Relaxed structures: ZrTiSe4

In ZrTiSe4 at 0.5 GPa, every Ti atom was replaced by Si or Hf. Each began in the structure of ZrTiSe4, and the atoms and the lattice relaxed at 0.5 GPa within its symmetry.

ZrSiSe4 (P-4m2), at 0.5 GPa, relaxed in PBEsol:
{"group": "P-4m2", "cell": {"a": 4.403, "c": 6.834}, "sites": [["Se", "2g", 0, 0.5, 0.3078], ["Se", "2g", 0, 0.5, 0.8245], ["Si", "1a", 0, 0, 0], ["Zr", "1c", 0.5, 0.5, 0.5]]}

ZrHfSe4 (P-4m2), at 0.5 GPa, relaxed in PBEsol:
{"group": "P-4m2", "cell": {"a": 4.565, "c": 6.612}, "sites": [["Hf", "1a", 0, 0, 0], ["Se", "2g", 0, 0.5, 0.2931], ["Se", "2g", 0, 0.5, 0.7955], ["Zr", "1c", 0.5, 0.5, 0.5]]}
